Relaxed structures: YTaO4

In YTaO4, every Y atom was replaced by Sc, La or Lu. Each began in the structure of YTaO4, and the atoms and the lattice relaxed within its symmetry.

LaTaO4 (P21), unstable to distortion according to a learned potential, relaxed in PBEsol:
{"group": "P2_1", "cell": {"a": 5.265, "b": 5.21, "c": 5.465, "beta": 94.32}, "sites": [["La", "2a", 0.2594, 0.5258, 0.4834], ["O", "2a", 0.0106, 0.2879, 0.0337], ["O", "2a", 0.1709, 0.0677, 0.5987], ["O", "2a", 0.4592, 0.798, 0.204], ["O", "2a", 0.4886, 0.2728, 0.2135], ["Ta", "2a", 0.283, 0.0478, 0.9586]]}

ScTaO4 (P21), held on the lattice of YTaO4, relaxed in PBEsol:
{"group": "P2_1", "cell": {"a": 5.134, "b": 5.176, "c": 5.337, "beta": 97.64}, "sites": [["O", "2a", 0.0466, 0.3046, 0.0913], ["O", "2a", 0.0926, 0.1556, 0.6196], ["O", "2a", 0.4442, 0.7679, 0.2016], ["O", "2a", 0.4664, 0.7512, 0.7413], ["Sc", "2a", 0.2669, 0.4621, 0.4571], ["Ta", "2a", 0.2806, 0.0586, 0.9591]]}
